Crystal record: Ge3SSe5 (P31m)

This crystal was built from Pt3SSe5 (P31m; itself made from PtSe2 by substitution) by replacing Pt by Ge.

How was it computed?
r2SCAN+D3(BJ): meta-GGA DFT (VASP), gave the structure
HSE06+D3(BJ): hybrid DFT (VASP), at the r2SCAN+D3(BJ) geometry
rev-vdW-DF2: plane-wave DFT (VASP), relaxed for itself
HSEsol: hybrid DFT (VASP), at the r2SCAN+D3(BJ) geometry

Computing times, on virtual CPUs of a shared AMD EPYC server
Method | k-points | One run
r2SCAN+D3(BJ) (VASP) | 6×6×7 | not given
rev-vdW-DF2 (VASP) | 6×6×7 | not given
r2SCAN (GPAW) | 6×6×7 | 3.2 min on 2 CPUs
HSE06+D3(BJ) (VASP) | 4×4×4 | not given
HSEsol (VASP) | 4×4×4 | not given
One run is the wall time to compute the 9-atom cell from scratch, at fixed geometry with those k-points, plus any analysis of its bands, orbitals and charges, which differs between methods.

The cell's proportions changed by 25% as it relaxed. The formation energy's elemental references include the S8 molecule. HSEsol is HSE06's screened hybrid on PBEsol in place of PBE.

What does the calculation predict?
Property | Method and value
Band gap (eV) | r2SCAN+D3(BJ) gives 0.16, HSE06+D3(BJ) gives 0.52, rev-vdW-DF2 gives 0.00, HSEsol gives 0.43
Formation energy (eV/atom) | r2SCAN+D3(BJ) gives −0.199, rev-vdW-DF2 gives −0.156
Volume per atom (Å³) | r2SCAN+D3(BJ) gives 22.34, rev-vdW-DF2 gives 22.46
Bulk modulus (GPa) | r2SCAN+D3(BJ) gives 38, rev-vdW-DF2 gives 35
Shear modulus (GPa) | r2SCAN+D3(BJ) gives 23, rev-vdW-DF2 gives 17
Highest TO phonon at Γ (cm⁻¹) | rev-vdW-DF2 gives 301

VdW-DF2 in the program VASP disagrees on the volume per atom, giving 25.65 Å³.

What is known of its stability?
At 0 K, rev-vdW-DF2 finds no imaginary vibration at the zone centre.

Where are the atoms?
The crystal is trigonal, P31m (No. 157), with a = 6.172 Å, c = 6.095 Å. Its sites are S 1a (0, 0, 0.775); Se 2b (1/3, 2/3, 0.752), 3c (0, 0.6664, 0.242); Ge 3c (0, 0.3273, 0.998). Ge has 1 S at 2.43 and 5 Se at 2.53 to 2.57 Å.